Computed properties of Y4RhAl (F-43m)

The starting structure is a calculated one from the Materials Cloud three-dimensional crystals database, as copied in the data set Massive Atomic Diversity.

Method
r2SCAN: meta-GGA DFT (our DFT code), gave the structure
PBEsol: plane-wave DFT (our DFT code), relaxed for itself
PET-OMAD-S: machine-learned potential, relaxed for itself
HSE03: hybrid DFT (our DFT code), relaxed for itself

Computing times, on virtual CPUs of a shared AMD EPYC server
Method | k-points | One run
r2SCAN (our DFT code) | 4×4×4 | 50 s on 2 CPUs
r2SCAN (VASP) | 4×4×4 | not given
PBEsol (our DFT code) | 4×4×4 | 58 s on 1 CPU
MS0 (VASP) | 4×4×4 | not given
r2SCAN (our DFT code, second run) | 4×4×4 | 27 s on 2 CPUs
HSE03 (our DFT code) | 4×4×4 | 62 s on 12 CPUs
HSE06 (our DFT code) | 4×4×4 | 80 s on 12 CPUs
PET-OMAD-S | n/a | under 1 s on 1 CPU
One run is the wall time to compute the 24-atom cell from scratch, at fixed geometry with those k-points, plus any analysis of its bands, orbitals and charges, which differs between methods.

HSE03 tends to make a metal's bands too wide and its moments too large, so a GGA is often nearer to measurement. HSE03 is the screened hybrid HSE with about the range that was first printed for it, which is shorter than HSE06's. The density of states is a broadened average over interpolated bands, and can be 20% or more from the value at the Fermi level itself.

Structure
data_Y4RhAl
_symmetry_space_group_name_H-M 'F-43m'
_symmetry_Int_Tables_number 216
_cell_length_a 13.52
_cell_length_b 13.52
_cell_length_c 13.52
_cell_angle_alpha 90
_cell_angle_beta 90
_cell_angle_gamma 90
loop_
_atom_site_label
_atom_site_fract_x
_atom_site_fract_y
_atom_site_fract_z
Al1 0.1725 0.1725 0.3275
Y1 0.1015 0.1015 0.1015
Y2 0 0 0.3126
Y3 0.0575 0.25 0.75
Rh1 0.1079 0.1079 0.8921

Stability
At 0 K, PBEsol finds no imaginary vibration at the zone centre.

Properties
Property | Method and value
Formation energy (eV/atom) | r2SCAN gives −0.558, PBEsol gives −0.506, PET-OMAD-S gives −0.510
Bulk modulus (GPa) | PBEsol gives 68, PET-OMAD-S gives 62
Density of states within 0.4 eV of E_F (states/eV per atom) | r2SCAN gives 0.78, PBEsol gives 0.85, HSE03 gives 0.68
Shear modulus (GPa) | PBEsol gives 33, PET-OMAD-S gives 28